Relaxed structures: Bi2Sn2O7

Hydrostatic pressure was applied to Bi2Sn2O7. The atoms and the lattice relaxed at each pressure.

Bi2Sn2O7 (Fd-3m), at 1.5 GPa, relaxed in PBEsol (VASP):
{"group": "Fd-3m", "origin": 2, "cell": {"a": 10.598}, "sites": [["Bi", "16d", 0, 0, 0.5], ["O", "8b", 0.125, 0.125, 0.625], ["O", "48f", 0.0826, 0.375, 0.375], ["Sn", "16c", 0, 0, 0]]}

Bi2Sn2O7 (Fd-3m), at 3 GPa, relaxed in PBEsol (VASP):
{"group": "Fd-3m", "origin": 2, "cell": {"a": 10.568}, "sites": [["Bi", "16d", 0, 0, 0.5], ["O", "8b", 0.125, 0.125, 0.625], ["O", "48f", 0.0828, 0.375, 0.375], ["Sn", "16c", 0, 0, 0]]}

Bi2Sn2O7 (Fd-3m), at 4.5 GPa, relaxed in PBEsol (VASP):
{"group": "Fd-3m", "origin": 2, "cell": {"a": 10.54}, "sites": [["Bi", "16c", 0, 0, 0], ["O", "8a", 0.125, 0.125, 0.125], ["O", "48f", 0.0829, 0.375, 0.875], ["Sn", "16d", 0, 0, 0.5]]}
